Relaxed structures: InSbSe

In InSbSe, a fraction x of the In atoms was replaced by Ga. Every composition used one cell of 12 atoms with 4 of these sites, and the atoms and the lattice relaxed.

InSbSe (Pm), relaxed in r2SCAN+D3(BJ) (our DFT code):
{"group": "Pm", "cell": {"a": 6.806, "b": 4.074, "c": 7.579, "beta": 107.02}, "sites": [["In", "1a", 0.0003, 0, 0.0025], ["In", "1b", 0.5341, 0.5, 0.98], ["Sb", "1a", 0.7992, 0, 0.6181], ["Sb", "1b", 0.5015, 0.5, 0.6024], ["Se", "1a", 0.4035, 0, 0.1373], ["Se", "1b", 0.9199, 0.5, 0.1948]]}

InSbSe (Pm), relaxed in r2SCAN+D4 (our DFT code):
{"group": "Pm", "cell": {"a": 6.827, "b": 4.08, "c": 7.624, "beta": 106.94}, "sites": [["In", "1a", 0.0004, 0, 0.0018], ["In", "1b", 0.5344, 0.5, 0.9803], ["Sb", "1a", 0.7989, 0, 0.6196], ["Sb", "1b", 0.5025, 0.5, 0.6047], ["Se", "1a", 0.4028, 0, 0.1359], ["Se", "1b", 0.9194, 0.5, 0.1927]]}

InSbSe (Pm), relaxed in SCAN+rVV10 (VASP):
{"group": "Pm", "cell": {"a": 6.8, "b": 4.062, "c": 7.545, "beta": 106.83}, "sites": [["In", "1a", 0.0024, 0, 0.9986], ["In", "1b", 0.5357, 0.5, 0.9827], ["Sb", "1a", 0.7963, 0, 0.6143], ["Sb", "1b", 0.4979, 0.5, 0.6031], ["Se", "1a", 0.4044, 0, 0.1421], ["Se", "1b", 0.9216, 0.5, 0.1942]]}

InSbSe (Pm), relaxed in HSE06+D3(BJ) (our DFT code):
{"group": "Pm", "cell": {"a": 6.695, "b": 4.03, "c": 7.321, "beta": 107.64}, "sites": [["In", "1a", 0.9993, 0, 0.0065], ["In", "1b", 0.5338, 0.5, 0.9783], ["Sb", "1a", 0.7988, 0, 0.6097], ["Sb", "1b", 0.4957, 0.5, 0.5901], ["Se", "1a", 0.4071, 0, 0.1429], ["Se", "1b", 0.9236, 0.5, 0.2076]]}

InSbSe (Pm), relaxed in LDA (CP2K):
{"group": "Pm", "cell": {"a": 6.754, "b": 4.041, "c": 7.32, "beta": 107.45}, "sites": [["In", "1a", 0.9997, 0, 0.0036], ["In", "1b", 0.5361, 0.5, 0.9813], ["Sb", "1a", 0.7958, 0, 0.607], ["Sb", "1b", 0.4972, 0.5, 0.5921], ["Se", "1a", 0.4059, 0, 0.1451], ["Se", "1b", 0.9237, 0.5, 0.206]]}

In3GaSb4Se4 (Cm), relaxed in rVV10 (our DFT code):
{"group": "Cm", "cell": {"a": 13.612, "b": 8.23, "c": 8.466, "beta": 122.32}, "sites": [["Ga", "2a", 0.4903, 0.5, 0.9827], ["In", "2a", 0.4974, 0, 0.9968], ["In", "4b", 0.2754, 0.2501, 0.026], ["Sb", "2a", 0.0934, 0, 0.3627], ["Sb", "2a", 0.0981, 0.5, 0.3947], ["Sb", "4b", 0.4575, 0.2564, 0.4127], ["Se", "2a", 0.125, 0, 0.8621], ["Se", "2a", 0.1294, 0.5, 0.8519], ["Se", "4b", 0.3619, 0.2594, 0.8008]]}

In3GaSb4Se4 (Cm), relaxed in HSE06+D3(BJ) (our DFT code):
{"group": "Cm", "cell": {"a": 13.14, "b": 7.972, "c": 8.218, "beta": 121.93}, "sites": [["Ga", "2a", 0.4896, 0.5, 0.9816], ["In", "2a", 0.4963, 0, 0.9957], ["In", "4b", 0.2763, 0.2505, 0.0283], ["Sb", "2a", 0.0933, 0, 0.3609], ["Sb", "2a", 0.0979, 0.5, 0.392], ["Sb", "4b", 0.4567, 0.2563, 0.4129], ["Se", "2a", 0.1267, 0, 0.8641], ["Se", "2a", 0.1303, 0.5, 0.8526], ["Se", "4b", 0.3617, 0.2593, 0.8003]]}

In3GaSb4Se4 (Cm), relaxed in LDA (CP2K):
{"group": "Cm", "cell": {"a": 13.259, "b": 7.989, "c": 8.269, "beta": 122.28}, "sites": [["Ga", "2a", 0.4908, 0.5, 0.9841], ["In", "2a", 0.4985, 0, 0.9994], ["In", "4b", 0.2759, 0.2499, 0.0253], ["Sb", "2a", 0.0925, 0, 0.3614], ["Sb", "2a", 0.0975, 0.5, 0.395], ["Sb", "4b", 0.4561, 0.2568, 0.4104], ["Se", "2a", 0.1247, 0, 0.8619], ["Se", "2a", 0.1292, 0.5, 0.8516], ["Se", "4b", 0.363, 0.2593, 0.8025]]}

InGaSb2Se2 (Pm), relaxed in r2SCAN+D3(BJ) (our DFT code):
{"group": "Pm", "cell": {"a": 6.559, "b": 3.977, "c": 7.549, "beta": 107.23}, "sites": [["Ga", "1a", 0.9969, 0, 0.0131], ["In", "1b", 0.5151, 0.5, 0.966], ["Sb", "1a", 0.8313, 0, 0.6456], ["Sb", "1b", 0.5113, 0.5, 0.5948], ["Se", "1a", 0.3859, 0, 0.1341], ["Se", "1b", 0.9179, 0.5, 0.1816]]}

InGaSb2Se2 (Pm), relaxed in rVV10 (our DFT code):
{"group": "Pm", "cell": {"a": 6.688, "b": 4.065, "c": 7.489, "beta": 107.76}, "sites": [["Ga", "1a", 0.9965, 0, 0.0158], ["In", "1b", 0.5148, 0.5, 0.9665], ["Sb", "1a", 0.8299, 0, 0.6357], ["Sb", "1b", 0.5085, 0.5, 0.5832], ["Se", "1a", 0.3883, 0, 0.1411], ["Se", "1b", 0.9204, 0.5, 0.1928]]}

InGaSb2Se2 (Pm), relaxed in r2SCAN+D4 (our DFT code):
{"group": "Pm", "cell": {"a": 6.574, "b": 3.982, "c": 7.587, "beta": 107.09}, "sites": [["Ga", "1a", 0.9969, 0, 0.0123], ["In", "1b", 0.5154, 0.5, 0.9664], ["Sb", "1a", 0.8313, 0, 0.6468], ["Sb", "1b", 0.5124, 0.5, 0.5969], ["Se", "1a", 0.3851, 0, 0.133], ["Se", "1b", 0.9173, 0.5, 0.1797]]}

InGaSb2Se2 (Pm), relaxed in SCAN+rVV10 (VASP):
{"group": "Pm", "cell": {"a": 6.563, "b": 3.968, "c": 7.556, "beta": 107.54}, "sites": [["Ga", "1a", 0.9989, 0, 0.0098], ["In", "1b", 0.5169, 0.5, 0.9685], ["Sb", "1a", 0.827, 0, 0.6423], ["Sb", "1b", 0.5055, 0.5, 0.5959], ["Se", "1a", 0.3891, 0, 0.1377], ["Se", "1b", 0.921, 0.5, 0.1809]]}

InGaSb2Se2 (Pm), relaxed in HSE06+D3(BJ) (our DFT code):
{"group": "Pm", "cell": {"a": 6.454, "b": 3.936, "c": 7.3, "beta": 107.91}, "sites": [["Ga", "1a", 0.9961, 0, 0.0175], ["In", "1b", 0.5139, 0.5, 0.9636], ["Sb", "1a", 0.8313, 0, 0.6378], ["Sb", "1b", 0.5056, 0.5, 0.5825], ["Se", "1a", 0.3908, 0, 0.1401], ["Se", "1b", 0.9207, 0.5, 0.1936]]}

InGaSb2Se2 (Pm), relaxed in LDA (CP2K):
{"group": "Pm", "cell": {"a": 6.513, "b": 3.945, "c": 7.322, "beta": 107.73}, "sites": [["Ga", "1a", 0.9962, 0, 0.0142], ["In", "1b", 0.5162, 0.5, 0.9667], ["Sb", "1a", 0.8291, 0, 0.6368], ["Sb", "1b", 0.5076, 0.5, 0.5853], ["Se", "1a", 0.3885, 0, 0.1413], ["Se", "1b", 0.9208, 0.5, 0.1908]]}

InGa3Sb4Se4 (Cm), relaxed in rVV10 (our DFT code):
{"group": "Cm", "cell": {"a": 13.106, "b": 8.068, "c": 8.371, "beta": 121.79}, "sites": [["Ga", "2a", 0.0236, 0, 0.0152], ["Ga", "4b", 0.2447, 0.2542, 0.9905], ["In", "2a", 0.0261, 0.5, 0.0366], ["Sb", "2a", 0.1908, 0, 0.3866], ["Sb", "2a", 0.2117, 0.5, 0.4216], ["Sb", "4b", 0.3462, 0.2445, 0.3695], ["Se", "2a", 0.1138, 0.5, 0.8074], ["Se", "2a", 0.1154, 0, 0.8144], ["Se", "4b", 0.38, 0.2593, 0.864]]}

InGa3Sb4Se4 (Cm), relaxed in HSE06+D3(BJ) (our DFT code):
{"group": "Cm", "cell": {"a": 12.659, "b": 7.815, "c": 8.116, "beta": 121.49}, "sites": [["Ga", "2a", 0.0239, 0, 0.016], ["Ga", "4b", 0.2434, 0.2541, 0.989], ["In", "2a", 0.0275, 0.5, 0.0402], ["Sb", "2a", 0.1897, 0, 0.387], ["Sb", "2a", 0.2121, 0.5, 0.4237], ["Sb", "4b", 0.3464, 0.244, 0.3679], ["Se", "2a", 0.1131, 0.5, 0.8062], ["Se", "2a", 0.1151, 0, 0.8132], ["Se", "4b", 0.3812, 0.2585, 0.8648]]}

InGa3Sb4Se4 (Cm), relaxed in LDA (CP2K):
{"group": "Cm", "cell": {"a": 12.755, "b": 7.832, "c": 8.174, "beta": 121.69}, "sites": [["Ga", "2a", 0.0236, 0, 0.0151], ["Ga", "4b", 0.2448, 0.2539, 0.9915], ["In", "2a", 0.0273, 0.5, 0.0376], ["Sb", "2a", 0.1894, 0, 0.3843], ["Sb", "2a", 0.2114, 0.5, 0.4209], ["Sb", "4b", 0.3456, 0.244, 0.3681], ["Se", "2a", 0.1145, 0.5, 0.8086], ["Se", "2a", 0.1159, 0, 0.8159], ["Se", "4b", 0.3801, 0.259, 0.8641]]}

GaSbSe (Pm), relaxed in r2SCAN+D3(BJ) (our DFT code):
{"group": "Pm", "cell": {"a": 6.314, "b": 3.909, "c": 7.375, "beta": 105.29}, "sites": [["Ga", "1a", 0.0011, 0, 0.0001], ["Ga", "1b", 0.5338, 0.5, 0.9821], ["Sb", "1a", 0.8178, 0, 0.6325], ["Sb", "1b", 0.4918, 0.5, 0.6187], ["Se", "1a", 0.3998, 0, 0.1259], ["Se", "1b", 0.9141, 0.5, 0.1758]]}

GaSbSe (Pm), relaxed in rVV10 (our DFT code):
{"group": "Pm", "cell": {"a": 6.445, "b": 3.995, "c": 7.347, "beta": 105.92}, "sites": [["Ga", "1a", 0.0018, 0, 0.0019], ["Ga", "1b", 0.5344, 0.5, 0.9831], ["Sb", "1a", 0.8141, 0, 0.6229], ["Sb", "1b", 0.4874, 0.5, 0.6091], ["Se", "1a", 0.4028, 0, 0.1327], ["Se", "1b", 0.9179, 0.5, 0.1853]]}

GaSbSe (Pm), relaxed in HSE06+D3(BJ) (our DFT code):
{"group": "Pm", "cell": {"a": 6.233, "b": 3.871, "c": 7.131, "beta": 105.81}, "sites": [["Ga", "1a", 0.0003, 0, 0.0031], ["Ga", "1b", 0.5344, 0.5, 0.9819], ["Sb", "1a", 0.8164, 0, 0.6237], ["Sb", "1b", 0.4865, 0.5, 0.6075], ["Se", "1a", 0.4029, 0, 0.1318], ["Se", "1b", 0.9179, 0.5, 0.187]]}

GaSbSe (Pm), relaxed in LDA (CP2K):
{"group": "Pm", "cell": {"a": 6.275, "b": 3.879, "c": 7.168, "beta": 105.84}, "sites": [["Ga", "1a", 0.0009, 0, 0.0013], ["Ga", "1b", 0.5349, 0.5, 0.9826], ["Sb", "1a", 0.8145, 0, 0.624], ["Sb", "1b", 0.4878, 0.5, 0.6102], ["Se", "1a", 0.4027, 0, 0.1324], ["Se", "1b", 0.9176, 0.5, 0.1846]]}
